Relaxed structures: In2Ga2P3As

In In2Ga2P3As, a fraction x of the Ga atoms was replaced by Al. Every composition used one cell of 8 atoms with 2 of these sites, and the atoms and the lattice relaxed.

In2Ga2P3As (Cmm2), relaxed in r2SCAN+SOC (our DFT code):
{"group": "Cmm2", "cell": {"a": 8.063, "b": 8.089, "c": 5.767}, "sites": [["As", "2a", 0, 0, 0.7287], ["Ga", "4e", 0, 0.2546, 0.4963], ["In", "4d", 0.2464, 0.5, 0.0043], ["P", "2b", 0, 0.5, 0.7287], ["P", "4c", 0.25, 0.25, 0.2706]]}

In2Ga2P3As (Cmm2), relaxed in mBEEF (VASP):
{"group": "Cmm2", "cell": {"a": 8.125, "b": 8.13, "c": 5.762}, "sites": [["As", "2a", 0, 0, 0.271], ["Ga", "4d", 0.244, 0.5, 0.5052], ["In", "4e", 0, 0.252, 0.996], ["P", "2b", 0, 0.5, 0.2675], ["P", "4c", 0.25, 0.25, 0.7296]]}

In2Ga2P3As (Cmm2), relaxed in LDA (CP2K):
{"group": "Cmm2", "cell": {"a": 7.985, "b": 8.013, "c": 5.709}, "sites": [["As", "2a", 0, 0, 0.7287], ["Ga", "4e", 0, 0.2548, 0.4961], ["In", "4d", 0.2464, 0.5, 0.0045], ["P", "2b", 0, 0.5, 0.7289], ["P", "4c", 0.25, 0.25, 0.2706]]}

In2AlGaP3As (Cm), relaxed in HSE06 (our DFT code):
{"group": "Cm", "cell": {"a": 8.106, "b": 8.08, "c": 5.756, "beta": 90.01}, "sites": [["Al", "2a", 0.2449, 0.5, 0.5043], ["As", "2a", 0.4992, 0.5, 0.2717], ["Ga", "2a", 0.2546, 0, 0.5032], ["In", "4b", 0.0002, 0.2533, 0.9956], ["P", "2a", 0.0004, 0.5, 0.2707], ["P", "4b", 0.2502, 0.2503, 0.7294]]}

In2AlGaP3As (Cm), relaxed in r2SCAN+SOC (our DFT code):
{"group": "Cm", "cell": {"a": 8.101, "b": 8.074, "c": 5.757, "beta": 90.0}, "sites": [["Al", "2a", 0.245, 0.5, 0.5042], ["As", "2a", 0.4994, 0.5, 0.2722], ["Ga", "2a", 0.2545, 0, 0.5032], ["In", "4b", 0.0002, 0.2533, 0.9957], ["P", "2a", 0.0002, 0.5, 0.2714], ["P", "4b", 0.2502, 0.25, 0.7288]]}

In2AlGaP3As (Cm), relaxed in mBEEF (VASP):
{"group": "Cm", "cell": {"a": 8.115, "b": 8.102, "c": 5.749, "beta": 90.07}, "sites": [["Al", "2a", 0.2446, 0.5, 0.5035], ["As", "2a", 0.499, 0.5, 0.2721], ["Ga", "2a", 0.2553, 0, 0.5042], ["In", "4b", 0.0002, 0.2526, 0.9963], ["P", "2a", 0.0007, 0.5, 0.2699], ["P", "4b", 0.25, 0.251, 0.7288]]}

In2Al2P3As (Cmm2), relaxed in HSE06 (our DFT code):
{"group": "Cmm2", "cell": {"a": 8.086, "b": 8.114, "c": 5.74}, "sites": [["Al", "4e", 0, 0.2551, 0.4962], ["As", "2a", 0, 0, 0.727], ["In", "4d", 0.247, 0.5, 0.0043], ["P", "2b", 0, 0.5, 0.7289], ["P", "4c", 0.25, 0.25, 0.2715]]}

In2Al2P3As (Cmm2), relaxed in r2SCAN+SOC (our DFT code):
{"group": "Cmm2", "cell": {"a": 8.087, "b": 8.115, "c": 5.743}, "sites": [["Al", "4e", 0, 0.2549, 0.4963], ["As", "2a", 0, 0, 0.7267], ["In", "4d", 0.247, 0.5, 0.0042], ["P", "2b", 0, 0.5, 0.7284], ["P", "4c", 0.25, 0.25, 0.2719]]}

In2Al2P3As (Cmm2), relaxed in mBEEF (VASP):
{"group": "Cmm2", "cell": {"a": 8.088, "b": 8.111, "c": 5.737}, "sites": [["Al", "4e", 0, 0.2552, 0.4963], ["As", "2a", 0, 0, 0.7264], ["In", "4d", 0.2474, 0.5, 0.0039], ["P", "2b", 0, 0.5, 0.7285], ["P", "4c", 0.25, 0.25, 0.2724]]}

In2Al2P3As (Cmm2), relaxed in LDA (CP2K):
{"group": "Cmm2", "cell": {"a": 8.016, "b": 8.043, "c": 5.677}, "sites": [["Al", "4e", 0, 0.255, 0.4962], ["As", "2a", 0, 0, 0.7264], ["In", "4d", 0.2469, 0.5, 0.0044], ["P", "2b", 0, 0.5, 0.7286], ["P", "4c", 0.25, 0.25, 0.2719]]}
